Relaxed structures: Bi2Te3

In Bi2Te3, a fraction x of the Bi atoms was replaced by Sb. Every composition used one cell of 10 atoms with 4 of these sites, and the atoms and the lattice relaxed.

Bi3SbTe6 (Cm), relaxed in r2SCAN+D3(BJ) (our DFT code):
{"group": "Cm", "cell": {"a": 21.469, "b": 4.345, "c": 7.519, "beta": 96.7}, "sites": [["Bi", "2a", 0.0001, 0.5, 0.4991], ["Bi", "2a", 0.3061, 0.5, 0.9367], ["Bi", "2a", 0.3069, 0, 0.4348], ["Sb", "2a", 0.0023, 0, 0.0031], ["Te", "2a", 0.0799, 0.5, 0.8675], ["Te", "2a", 0.0809, 0, 0.3525], ["Te", "2a", 0.2249, 0, 0.7404], ["Te", "2a", 0.2253, 0.5, 0.2428], ["Te", "2a", 0.4044, 0.5, 0.6369], ["Te", "2a", 0.405, 0, 0.1314]]}

Bi3SbTe6 (Cm), relaxed in rVV10 (our DFT code):
{"group": "Cm", "cell": {"a": 21.357, "b": 4.438, "c": 7.678, "beta": 96.87}, "sites": [["Bi", "2a", 0.0023, 0.5, 0.4999], ["Bi", "2a", 0.3041, 0.5, 0.9357], ["Bi", "2a", 0.305, 0, 0.4341], ["Sb", "2a", 0.0048, 0, 0.0034], ["Te", "2a", 0.084, 0.5, 0.8675], ["Te", "2a", 0.0848, 0, 0.3551], ["Te", "2a", 0.2207, 0, 0.7392], ["Te", "2a", 0.2214, 0.5, 0.2416], ["Te", "2a", 0.4041, 0.5, 0.6371], ["Te", "2a", 0.4044, 0, 0.1314]]}

BiSbTe3 (Cm), relaxed in r2SCAN+D3(BJ) (our DFT code):
{"group": "Cm", "cell": {"a": 21.388, "b": 4.317, "c": 7.476, "beta": 96.68}, "sites": [["Bi", "2a", 0.3072, 0.5, 0.9364], ["Bi", "2a", 0.4998, 0, 0.5011], ["Sb", "2a", 0.0019, 0, 0.0017], ["Sb", "2a", 0.3058, 0, 0.4362], ["Te", "2a", 0.081, 0.5, 0.8688], ["Te", "2a", 0.0811, 0, 0.3513], ["Te", "2a", 0.2254, 0, 0.7322], ["Te", "2a", 0.2266, 0.5, 0.2512], ["Te", "2a", 0.4025, 0.5, 0.6332], ["Te", "2a", 0.4043, 0, 0.1333]]}

BiSbTe3 (Cm), relaxed in rVV10 (our DFT code):
{"group": "Cm", "cell": {"a": 21.29, "b": 4.413, "c": 7.639, "beta": 96.83}, "sites": [["Bi", "2a", 0.0021, 0.5, 0.5016], ["Bi", "2a", 0.305, 0.5, 0.9355], ["Sb", "2a", 0.0042, 0, 0.0019], ["Sb", "2a", 0.304, 0, 0.4353], ["Te", "2a", 0.0849, 0, 0.3536], ["Te", "2a", 0.0849, 0.5, 0.8688], ["Te", "2a", 0.2214, 0, 0.732], ["Te", "2a", 0.2229, 0.5, 0.2494], ["Te", "2a", 0.4024, 0.5, 0.6336], ["Te", "2a", 0.4038, 0, 0.1333]]}

BiSbTe3 (Cm), relaxed in LDA (CP2K):
{"group": "Cm", "cell": {"a": 20.711, "b": 4.293, "c": 7.431, "beta": 96.84}, "sites": [["Bi", "2a", 0.1957, 0, 0.065], ["Bi", "2a", 0.497, 0, 0.4982], ["Sb", "2a", 0.1947, 0.5, 0.5645], ["Sb", "2a", 0.4971, 0.5, 0.9989], ["Te", "2a", 0.0964, 0.5, 0.8664], ["Te", "2a", 0.0976, 0, 0.366], ["Te", "2a", 0.2779, 0, 0.7501], ["Te", "2a", 0.2799, 0.5, 0.2692], ["Te", "2a", 0.4138, 0.5, 0.6466], ["Te", "2a", 0.4143, 0, 0.13]]}

BiSb3Te6 (Cm), relaxed in r2SCAN+D3(BJ) (our DFT code):
{"group": "Cm", "cell": {"a": 21.348, "b": 4.287, "c": 7.414, "beta": 96.66}, "sites": [["Bi", "2a", 0.308, 0, 0.4357], ["Sb", "2a", 0.0005, 0, 0.0023], ["Sb", "2a", 0.0006, 0.5, 0.4994], ["Sb", "2a", 0.3059, 0.5, 0.9373], ["Te", "2a", 0.0796, 0.5, 0.8583], ["Te", "2a", 0.0805, 0, 0.3614], ["Te", "2a", 0.225, 0.5, 0.2337], ["Te", "2a", 0.2258, 0, 0.7497], ["Te", "2a", 0.4042, 0, 0.1304], ["Te", "2a", 0.4055, 0.5, 0.6369]]}

BiSb3Te6 (Cm), relaxed in rVV10 (our DFT code):
{"group": "Cm", "cell": {"a": 21.243, "b": 4.387, "c": 7.589, "beta": 96.83}, "sites": [["Bi", "2a", 0.3059, 0, 0.4349], ["Sb", "2a", 0.0029, 0.5, 0.5], ["Sb", "2a", 0.0032, 0, 0.0029], ["Sb", "2a", 0.304, 0.5, 0.9361], ["Te", "2a", 0.0835, 0.5, 0.8596], ["Te", "2a", 0.0843, 0, 0.3626], ["Te", "2a", 0.2212, 0.5, 0.2332], ["Te", "2a", 0.222, 0, 0.7479], ["Te", "2a", 0.4039, 0, 0.1309], ["Te", "2a", 0.4049, 0.5, 0.6371]]}

Sb2Te3 (Cm), relaxed in r2SCAN+D3(BJ) (our DFT code):
{"group": "Cm", "cell": {"a": 7.356, "b": 4.26, "c": 10.851, "beta": 103.05}, "sites": [["Sb", "2a", 0.371, 0.5, 0.6144], ["Sb", "2a", 0.4992, 0.5, 0.0004], ["Te", "2a", 0.2203, 0.5, 0.1614], ["Te", "2a", 0.2703, 0, 0.8067], ["Te", "2a", 0.4844, 0, 0.4527]]}

Sb2Te3 (Cm), relaxed in rVV10 (our DFT code):
{"group": "Cm", "cell": {"a": 7.537, "b": 4.362, "c": 10.82, "beta": 103.42}, "sites": [["Sb", "2a", 0.0011, 0, 0.0051], ["Sb", "2a", 0.37, 0.5, 0.6103], ["Te", "2a", 0.2227, 0.5, 0.1688], ["Te", "2a", 0.2697, 0, 0.8061], ["Te", "2a", 0.4818, 0, 0.4453]]}
